Relaxed structures from a DFT study of S on N's site in Si3N4 (P63/m)

They can include metastable forms and reference structures, such as a clean host or a free molecule. Learned potentials proposed many of the starting structures, and made any amorphous part.

A periodic cell (N47SSi36, charge +1), relaxed in DD-RSH-CAM:
84
Lattice="3.8028 -6.5866 5.8122 -7.6055 0 5.8122 -3.8028 -6.5866 -5.8122" pbc="T T T"
N -2.791 -8.782 -2.166
N -6.234 -6.409 -2.167
N -2.404 -4.568 -2.207
N -1.019 -11.133 -0.75
N -1.522 -6.736 -0.751
Si -3.643 -9.284 -0.743
N -5.207 -8.572 -0.733
N -8.992 -6.821 -0.732
Si -6.21 -5.459 -0.724
Si -1.597 -5.004 -0.741
N -4.81 -4.432 -0.737
N -1.371 -1.959 -0.738
Si -0.22 -10.887 0.727
N -7.605 -8.789 0.736
S -0.003 -8.79 0.735
N -2.899 -8.743 0.724
Si -6.019 -8.118 0.732
Si -8.98 -7.753 0.732
Si -1.705 -7.55 0.727
N -6.18 -6.395 0.732
N -2.421 -4.585 0.725
Si -4.019 -3.912 0.719
N -3.804 -2.203 0.711
Si -2.215 -1.539 0.72
Si -2.477 -12.069 2.193
Si -5.412 -11.674 2.178
N -1.018 -11.136 2.204
N -3.823 -10.997 2.18
Si -3.635 -9.289 2.194
N -5.202 -8.567 2.2
N -8.999 -6.819 2.199
N -1.525 -6.737 2.203
Si -6.205 -5.448 2.178
Si 1.384 -5.391 2.196
Si -9.159 -5.101 2.195
Si -1.603 -5.006 2.196
N -7.585 -4.409 2.179
N -4.812 -4.421 2.175
N -0.002 -4.375 2.181
Si -7.332 -2.707 2.197
Si 0.209 -2.661 2.179
N -1.377 -1.968 2.177
N -6.215 -11.211 3.646
Si -7.801 -10.515 3.649
Si -0.21 -10.512 3.622
N -2.747 -8.818 3.605
N -0.001 -8.79 3.615
Si -6.014 -8.097 3.648
Si 1.595 -8.11 3.621
Si -9 -7.756 3.647
Si -1.387 -7.745 3.622
N -6.203 -6.375 3.645
N 1.349 -6.395 3.607
N -2.428 -4.581 3.647
Si -4.015 -3.903 3.628
N -6.55 -2.205 3.647
N -3.803 -2.203 3.606
Si -2.225 -1.536 3.628
Si -5.169 -1.17 3.63
N -7.606 -8.79 3.674
Si -5.356 -11.698 5.07
N -3.784 -10.999 5.087
Si -3.531 -9.299 5.069
N -5.067 -8.497 5.063
N -1.429 -6.805 5.077
Si 1.322 -5.477 5.072
Si -6.212 -5.385 5.068
Si -1.616 -5.079 5.089
N -7.603 -4.375 5.088
N -4.812 -4.387 5.08
N -0.023 -4.407 5.088
Si -7.387 -2.659 5.089
N -6.196 -11.324 6.537
N -2.756 -8.796 6.537
Si -5.683 -7.929 6.539
Si -1.374 -7.748 6.533
N 1.374 -6.405 6.536
N -6.116 -6.298 6.536
N -2.441 -4.634 6.544
Si -4.013 -3.91 6.545
N -6.589 -2.167 6.544
N -5.067 -8.495 8.014
N -1.418 -6.807 7.989
N -4.812 -4.396 8.012

A periodic cell (N47SSi36, net moment 1 μB), relaxed in DD-RSH-CAM:
84
Lattice="3.8028 -6.5866 5.8122 -7.6055 0 5.8122 -3.8028 -6.5866 -5.8122" pbc="T T T"
N -2.788 -8.8 -2.156
N -6.206 -6.413 -2.167
N -2.384 -4.513 -2.221
Si -1.405 -7.75 -2.123
N -1.6 -6.701 -0.76
Si -1.574 -4.983 -0.765
N -0.996 -11.121 -0.745
Si -3.638 -9.324 -0.736
N -5.199 -8.585 -0.734
N -8.99 -6.823 -0.73
Si -6.196 -5.46 -0.723
N -4.789 -4.439 -0.735
N -1.359 -1.97 -0.738
Si -0.189 -10.738 0.726
N -7.594 -8.788 0.732
N -2.898 -8.819 0.726
S -0.124 -8.675 0.734
Si -6.003 -8.121 0.734
Si -8.969 -7.749 0.744
Si -2.419 -7.153 0.725
N -6.187 -6.398 0.733
N -2.376 -4.544 0.725
Si -4 -3.919 0.72
N -3.795 -2.207 0.715
Si -2.203 -1.546 0.719
Si -2.435 -12.071 2.189
Si -5.404 -11.688 2.182
N -0.993 -11.124 2.196
N -3.81 -11.031 2.185
Si -3.634 -9.327 2.19
N -5.2 -8.586 2.204
N -9.007 -6.819 2.214
N -1.605 -6.706 2.213
Si -6.193 -5.45 2.181
Si 1.414 -5.412 2.185
Si -9.158 -5.094 2.186
Si -1.575 -4.989 2.216
N -7.573 -4.413 2.181
N -4.791 -4.428 2.178
N 0.028 -4.385 2.184
Si -7.34 -2.705 2.189
Si 0.227 -2.668 2.185
N -1.363 -1.978 2.177
N -6.209 -11.214 3.643
Si -0.204 -10.496 3.615
N -2.753 -8.838 3.601
N -0.006 -8.777 3.634
Si 1.597 -8.123 3.615
Si -1.406 -7.746 3.58
N -6.185 -6.381 3.646
N 1.381 -6.403 3.606
Si -3.999 -3.896 3.631
N -6.548 -2.205 3.642
N -3.797 -2.195 3.604
Si -2.211 -1.542 3.629
Si -5.168 -1.17 3.628
Si -7.797 -10.505 3.651
N -7.607 -8.783 3.657
Si -6.013 -8.109 3.652
N -2.401 -4.535 3.663
Si -5.353 -11.695 5.075
N -3.774 -11.006 5.084
Si -3.539 -9.3 5.068
N -5.081 -8.524 5.064
N -1.444 -6.818 5.064
Si 1.365 -5.483 5.073
Si -6.187 -5.404 5.079
Si -1.606 -5.094 5.091
N -7.575 -4.38 5.082
N -4.797 -4.386 5.079
N -0.008 -4.443 5.085
Si -7.373 -2.663 5.088
N -6.186 -11.31 6.533
N -2.749 -8.809 6.533
Si -5.791 -8.005 6.537
Si -1.372 -7.759 6.52
N 1.393 -6.415 6.536
N -6.072 -6.314 6.535
N -2.427 -4.638 6.547
Si -3.998 -3.911 6.545
N -6.577 -2.169 6.546
N -5.076 -8.516 8.009
N -1.421 -6.819 7.982
N -4.797 -4.395 8.009

A periodic cell (N47SSi36, charge -1), relaxed in DD-RSH-CAM:
84
Lattice="3.8028 -6.5866 5.8122 -7.6055 0 5.8122 -3.8028 -6.5866 -5.8122" pbc="T T T"
N -2.8 -8.743 -2.169
N -6.296 -6.401 -2.154
N -2.377 -4.554 -2.217
Si -1.591 -5.006 -0.752
N -4.777 -4.437 -0.756
N -0.993 -11.243 -0.741
Si -3.64 -9.24 -0.734
N -5.221 -8.547 -0.735
N -8.968 -6.792 -0.733
N -1.484 -6.729 -0.749
Si -6.195 -5.43 -0.73
N -1.381 -1.942 -0.734
Si -0.129 -12.065 0.728
S -0.046 -8.98 0.734
N -7.619 -8.766 0.731
N -2.915 -8.675 0.721
Si -6.035 -8.093 0.732
Si -9.003 -7.717 0.735
Si -1.564 -7.612 0.724
N -6.179 -6.367 0.732
N -2.409 -4.572 0.718
Si -4.003 -3.898 0.698
N -3.799 -2.188 0.715
Si -2.213 -1.486 0.72
Si -2.487 -12.03 2.204
Si -5.411 -11.638 2.193
N -0.987 -11.239 2.194
N -3.828 -10.95 2.185
Si -3.631 -9.241 2.183
N -5.213 -8.543 2.195
N -8.961 -6.793 2.207
N -1.498 -6.729 2.195
Si -6.193 -5.423 2.181
Si 1.382 -5.39 2.194
Si -9.122 -5.057 2.173
Si -1.596 -5.009 2.187
N -7.549 -4.365 2.193
N -4.79 -4.413 2.167
N -0.003 -4.356 2.184
Si -7.349 -2.654 2.19
Si 0.204 -2.64 2.178
N -1.39 -1.951 2.178
Si -0.207 -10.542 3.542
N -2.765 -8.765 3.606
N -0.013 -8.802 3.633
Si 1.571 -8.107 3.618
Si -8.984 -7.742 3.648
Si -1.372 -7.732 3.615
N -6.199 -6.361 3.643
N 1.275 -6.401 3.595
N -2.428 -4.572 3.642
Si -4.012 -3.894 3.627
N -3.816 -2.194 3.604
Si -2.242 -1.513 3.627
Si -5.172 -1.138 3.635
N -6.193 -11.183 3.662
Si -7.811 -10.541 3.728
N -7.612 -8.795 3.659
Si -6.029 -8.096 3.652
N -6.562 -2.165 3.65
Si -5.319 -11.647 5.096
N -3.747 -10.953 5.08
Si -3.545 -9.245 5.075
N -5.091 -8.474 5.069
N -1.435 -6.78 5.073
Si -6.214 -5.38 5.078
Si 1.309 -5.448 5.057
Si -1.614 -5.053 5.091
N -7.601 -4.356 5.082
N -4.808 -4.381 5.083
N -0.031 -4.364 5.078
Si -7.394 -2.637 5.093
N -6.112 -11.24 6.539
N -2.75 -8.755 6.538
Si -5.85 -7.984 6.54
Si -1.357 -7.718 6.534
N 1.216 -6.378 6.537
N -6.136 -6.294 6.535
N -2.443 -4.607 6.549
N -6.557 -2.211 6.546
Si -4.026 -3.89 6.566
N -5.089 -8.468 8.011
N -1.428 -6.778 7.994
N -4.802 -4.403 8.035

A periodic cell (N47SSi36, net moment 1 μB), relaxed in HSE06:
84
Lattice="3.8028 -6.5866 5.8122 -7.6055 0 5.8122 -3.8028 -6.5866 -5.8122" pbc="T T T"
N -2.783 -8.75 -2.166
N -2.381 -4.546 -2.211
N -6.284 -6.403 -2.149
N -1.004 -11.212 -0.757
Si -3.627 -9.241 -0.733
N -5.207 -8.55 -0.733
N -8.979 -6.789 -0.733
N -1.481 -6.721 -0.748
Si -6.197 -5.434 -0.721
Si -1.587 -4.997 -0.743
N -4.785 -4.431 -0.75
N -1.362 -1.928 -0.735
Si -0.203 -11.717 0.725
S -0.034 -8.958 0.734
N -7.607 -8.769 0.731
N -2.896 -8.685 0.722
Si -6.02 -8.098 0.733
Si -8.976 -7.719 0.733
Si -1.566 -7.6 0.725
N -6.18 -6.374 0.734
N -2.409 -4.558 0.721
Si -4.008 -3.895 0.707
N -3.797 -2.182 0.715
Si -2.209 -1.51 0.72
Si -2.501 -12.046 2.216
Si -5.411 -11.634 2.185
N -0.996 -11.214 2.21
N -3.822 -10.954 2.183
Si -3.618 -9.241 2.185
N -5.2 -8.546 2.196
N -8.978 -6.789 2.203
N -1.49 -6.721 2.197
Si -6.193 -5.427 2.181
Si 1.381 -5.39 2.187
Si -9.122 -5.061 2.19
Si -1.595 -4.999 2.189
N -7.555 -4.369 2.184
N -4.796 -4.411 2.169
N 0.003 -4.352 2.18
Si -7.337 -2.658 2.188
Si 0.218 -2.639 2.181
N -1.369 -1.936 2.178
Si -0.2 -10.517 3.578
N -2.744 -8.774 3.606
N -0.002 -8.791 3.635
Si 1.588 -8.108 3.615
Si -1.365 -7.723 3.616
N -6.2 -6.363 3.642
N 1.293 -6.4 3.591
N -2.426 -4.564 3.642
Si -4.015 -3.891 3.628
N -6.549 -2.165 3.645
N -3.807 -2.19 3.603
Si -2.229 -1.521 3.631
Si -5.162 -1.137 3.629
N -6.2 -11.181 3.656
Si -7.803 -10.514 3.691
N -7.605 -8.784 3.657
Si -6.016 -8.092 3.65
Si -8.98 -7.734 3.651
Si 1.295 -5.462 5.047
Si -5.32 -11.652 5.077
N -3.753 -10.956 5.086
Si -3.534 -9.248 5.073
N -5.081 -8.48 5.067
N -1.417 -6.773 5.075
Si -6.214 -5.382 5.075
Si -1.615 -5.047 5.089
N -7.595 -4.351 5.085
N -4.813 -4.376 5.083
N -0.025 -4.368 5.083
Si -7.379 -2.635 5.089
N -6.131 -11.262 6.539
N -2.741 -8.757 6.536
Si -5.826 -7.98 6.538
Si -1.359 -7.715 6.532
N 1.317 -6.376 6.538
N -6.134 -6.298 6.533
N -2.443 -4.606 6.547
N -6.571 -2.157 6.545
Si -4.023 -3.893 6.557
N -5.079 -8.475 8.008
N -1.408 -6.771 7.989
N -4.808 -4.394 8.027

A periodic cell (N47SSi36, net moment 1 μB), relaxed in DD-RSH-CAM:
84
Lattice="3.8028 -6.5866 5.8122 -7.6055 0 5.8122 -3.8028 -6.5866 -5.8122" pbc="T T T"
N -2.79 -8.752 -2.165
N -2.378 -4.552 -2.212
N -6.28 -6.398 -2.149
N -1.002 -11.208 -0.761
Si -3.635 -9.243 -0.733
N -5.211 -8.548 -0.733
N -8.98 -6.797 -0.733
N -1.487 -6.725 -0.747
Si -6.194 -5.43 -0.722
Si -1.585 -5.002 -0.744
N -4.782 -4.428 -0.749
N -1.367 -1.928 -0.735
Si -0.201 -11.692 0.725
S -0.031 -8.943 0.734
N -7.606 -8.769 0.732
N -2.904 -8.688 0.724
Si -6.022 -8.093 0.733
Si -8.979 -7.725 0.734
Si -1.58 -7.599 0.726
N -6.177 -6.369 0.734
N -2.405 -4.562 0.721
Si -4.003 -3.895 0.707
N -3.796 -2.183 0.715
Si -2.211 -1.505 0.72
Si -2.497 -12.043 2.216
Si -5.408 -11.642 2.185
N -0.996 -11.21 2.212
N -3.823 -10.956 2.184
Si -3.626 -9.243 2.186
N -5.204 -8.543 2.197
N -8.979 -6.797 2.205
N -1.495 -6.725 2.197
Si -6.19 -5.422 2.181
Si 1.385 -5.384 2.186
Si -9.119 -5.07 2.19
Si -1.593 -5.004 2.189
N -7.555 -4.371 2.185
N -4.792 -4.407 2.169
N 0.003 -4.352 2.181
Si -7.342 -2.66 2.189
Si 0.212 -2.639 2.182
N -1.375 -1.935 2.178
Si -0.194 -10.518 3.579
N -2.751 -8.776 3.606
N -0.001 -8.79 3.634
Si 1.586 -8.102 3.615
Si -1.369 -7.728 3.616
N -6.197 -6.356 3.642
N 1.298 -6.394 3.59
N -2.423 -4.568 3.642
Si -4.008 -3.89 3.627
N -6.554 -2.168 3.646
N -3.806 -2.191 3.604
Si -2.232 -1.516 3.631
Si -5.165 -1.144 3.63
N -6.196 -11.187 3.656
Si -7.797 -10.514 3.689
N -7.604 -8.783 3.657
Si -6.017 -8.086 3.651
Si -8.984 -7.74 3.652
Si 1.299 -5.458 5.046
Si -5.317 -11.662 5.077
N -3.754 -10.958 5.085
Si -3.539 -9.25 5.073
N -5.082 -8.476 5.067
N -1.418 -6.779 5.075
Si -6.209 -5.375 5.074
Si -1.613 -5.054 5.088
N -7.596 -4.352 5.084
N -4.807 -4.373 5.081
N -0.025 -4.37 5.082
Si -7.385 -2.636 5.089
N -6.125 -11.273 6.538
N -2.747 -8.76 6.536
Si -5.817 -7.968 6.538
Si -1.362 -7.721 6.532
N 1.321 -6.372 6.536
N -6.125 -6.288 6.532
N -2.438 -4.611 6.546
N -6.576 -2.16 6.546
Si -4.016 -3.893 6.556
N -5.081 -8.472 8.009
N -1.409 -6.778 7.989
N -4.803 -4.39 8.025

A periodic cell (N47SSi36, atomic moments summing to 0.5 μB), relaxed in r2SCAN:
84
Lattice="3.8028 -6.5866 5.8122 -7.6055 0 5.8122 -3.8028 -6.5866 -5.8122" pbc="T T T"
N -2.799 -8.775 -2.17
N -6.242 -6.405 -2.171
N -2.434 -4.574 -2.205
N -1.376 -1.926 -0.751
N -1.043 -11.094 -0.748
Si -3.642 -9.277 -0.737
N -5.214 -8.568 -0.731
N -9.007 -6.82 -0.733
N -1.525 -6.747 -0.744
Si -6.228 -5.462 -0.724
Si -1.63 -5.024 -0.738
N -4.832 -4.429 -0.737
Si -0.24 -10.726 0.726
N -7.617 -8.789 0.731
N -2.889 -8.751 0.721
S 0.163 -8.724 0.735
Si -6.026 -8.124 0.743
Si -8.992 -7.75 0.733
Si -1.584 -7.645 0.726
N -6.196 -6.399 0.733
N -2.45 -4.58 0.725
Si -4.043 -3.908 0.72
N -3.816 -2.198 0.714
Si -2.228 -1.522 0.706
Si -2.476 -12.054 2.188
Si -5.429 -11.666 2.182
N -1.037 -11.104 2.198
N -3.838 -10.996 2.18
Si -3.629 -9.283 2.186
N -5.2 -8.555 2.214
N -9.013 -6.816 2.197
N -1.532 -6.75 2.198
Si -6.23 -5.455 2.184
Si 1.339 -5.369 2.189
Si -9.201 -5.099 2.185
Si -1.633 -5.026 2.19
N -7.615 -4.42 2.182
N -4.838 -4.421 2.177
N -0.044 -4.358 2.185
Si -7.334 -2.73 2.215
Si 0.19 -2.649 2.181
N -1.389 -1.948 2.168
N -6.24 -11.206 3.646
Si -0.232 -10.495 3.617
N -2.713 -8.854 3.592
N 0.008 -8.779 3.636
Si 1.602 -8.086 3.577
Si -1.381 -7.746 3.617
N 1.325 -6.374 3.6
N -2.454 -4.589 3.647
Si -4.038 -3.903 3.63
N -3.806 -2.201 3.602
Si -2.229 -1.531 3.626
Si -5.176 -1.171 3.631
Si -7.825 -10.497 3.651
N -7.605 -8.78 3.657
Si -6.007 -8.087 3.69
Si -9 -7.75 3.651
N -6.231 -6.365 3.655
N -6.527 -2.24 3.662
Si -3.526 -9.322 5.047
Si -5.394 -11.693 5.08
N -3.81 -11.012 5.083
N -5.003 -8.437 5.057
N -1.454 -6.803 5.079
Si 1.32 -5.461 5.068
Si -6.262 -5.367 5.077
Si -1.633 -5.074 5.09
N -7.648 -4.358 5.086
N -4.841 -4.382 5.08
N -0.04 -4.403 5.085
Si -7.407 -2.648 5.09
N -6.24 -11.334 6.535
N -2.741 -8.848 6.537
Si -1.391 -7.747 6.533
Si -4.957 -7.484 6.536
N 1.349 -6.393 6.532
N -6.197 -6.265 6.538
N -2.452 -4.612 6.547
Si -4.037 -3.913 6.546
N -6.602 -2.164 6.546
N -5.005 -8.43 8.019
N -1.444 -6.805 7.99
N -4.842 -4.38 8.015
